Relaxed structures: BaSrHf2O6

Hydrostatic pressure was applied to BaSrHf2O6. The atoms and the lattice relaxed at each pressure.

BaSrHf2O6 (P4/mmm), at 3 GPa, relaxed in r2SCAN (VASP):
{"group": "P4/mmm", "cell": {"a": 4.112, "c": 8.223}, "sites": [["Ba", "1d", 0.5, 0.5, 0.5], ["Hf", "2g", 0, 0, 0.2468], ["O", "1a", 0, 0, 0], ["O", "1b", 0, 0, 0.5], ["O", "4i", 0, 0.5, 0.2435], ["Sr", "1c", 0.5, 0.5, 0]]}

BaSrHf2O6 (P4/mmm), at 6 GPa, relaxed in r2SCAN (VASP):
{"group": "P4/mmm", "cell": {"a": 4.091, "c": 8.182}, "sites": [["Ba", "1d", 0.5, 0.5, 0.5], ["Hf", "2g", 0, 0, 0.2469], ["O", "1a", 0, 0, 0], ["O", "1b", 0, 0, 0.5], ["O", "4i", 0, 0.5, 0.2434], ["Sr", "1c", 0.5, 0.5, 0]]}

BaSrHf2O6 (P4/mmm), at 6 GPa, relaxed in PBE (VASP):
{"group": "P4/mmm", "cell": {"a": 4.118, "c": 8.235}, "sites": [["Ba", "1d", 0.5, 0.5, 0.5], ["Hf", "2g", 0, 0, 0.2471], ["O", "1a", 0, 0, 0], ["O", "1b", 0, 0, 0.5], ["O", "4i", 0, 0.5, 0.2438], ["Sr", "1c", 0.5, 0.5, 0]]}

BaSrHf2O6 (P4/mmm), at 9 GPa, relaxed in r2SCAN (VASP):
{"group": "P4/mmm", "cell": {"a": 4.072, "c": 8.142}, "sites": [["Ba", "1d", 0.5, 0.5, 0.5], ["Hf", "2g", 0, 0, 0.2469], ["O", "1a", 0, 0, 0], ["O", "1b", 0, 0, 0.5], ["O", "4i", 0, 0.5, 0.2433], ["Sr", "1c", 0.5, 0.5, 0]]}

BaSrHf2O6 (P4/mmm), at 9 GPa, relaxed in PBE (VASP):
{"group": "P4/mmm", "cell": {"a": 4.097, "c": 8.193}, "sites": [["Ba", "1d", 0.5, 0.5, 0.5], ["Hf", "2g", 0, 0, 0.2471], ["O", "1a", 0, 0, 0], ["O", "1b", 0, 0, 0.5], ["O", "4i", 0, 0.5, 0.2437], ["Sr", "1c", 0.5, 0.5, 0]]}
